Relaxed structures: WTe2

Sheets with different numbers of (001) layers were taken from layered WTe2, stacked as in the bulk. Each sheet stands free in vacuum, and its atoms and in-plane lattice relaxed.

WTe2 (Pmn21), relaxed in PBE+D3(BJ) (GPAW):
{"group": "Pmn2_1", "cell": {"a": 3.482, "b": 6.263, "c": 13.486}, "sites": [["Te", "2a", 0, 0.2098, 0.401], ["Te", "2a", 0, 0.2971, 0.8528], ["Te", "2a", 0, 0.6441, 0.1139], ["Te", "2a", 0, 0.8589, 0.6625], ["W", "2a", 0, 0.0392, 0.0156], ["W", "2a", 0, 0.6047, 0.4996]]}

A sheet of WTe2 (Pmn21), 1 layer, relaxed in PBE+D3(BJ) (GPAW):
6
Lattice="6.2565 0 0 0 3.443 0 0 0 17.191" pbc="T T F"
Te 0.897 0 6.503
Te 4.077 1.721 7.112
W 0.272 1.721 8.495
W 2.511 0 8.697
Te 4.962 0 10.081
Te 1.886 1.721 10.69

A sheet of WTe2 (Pmn21), 2 layers, relaxed in PBE+D3(BJ) (GPAW):
12
Lattice="6.2515 0 0 0 3.456 0 0 0 23.9741" pbc="T T F"
Te 0.891 0 6.474
Te 4.065 1.728 7.08
W 0.269 1.728 8.462
W 2.502 0 8.67
Te 4.957 0 10.02
Te 1.882 1.728 10.661
Te 5.345 1.728 13.313
Te 2.194 0 13.958
W 5.985 0 15.301
W 3.751 1.728 15.517
Te 1.292 1.728 16.895
Te 4.377 0 17.502

A sheet of WTe2 (Pmn21), 3 layers, relaxed in PBE+D3(BJ) (GPAW):
18
Lattice="6.251 0 0 0 3.4635 0 0 0 30.7572" pbc="T T F"
Te 0.883 0 6.456
Te 4.056 1.732 7.062
W 0.262 1.732 8.443
W 2.495 0 8.65
Te 4.952 0 9.996
Te 1.877 1.732 10.639
Te 5.346 1.732 13.281
Te 2.202 0 13.928
W 5.986 0 15.266
W 3.758 1.732 15.488
Te 1.292 1.732 16.829
Te 4.382 0 17.473
Te 0.913 0 20.12
Te 4.063 1.732 20.766
W 0.273 1.732 22.106
W 2.507 0 22.322
Te 4.969 0 23.698
Te 1.882 1.732 24.305
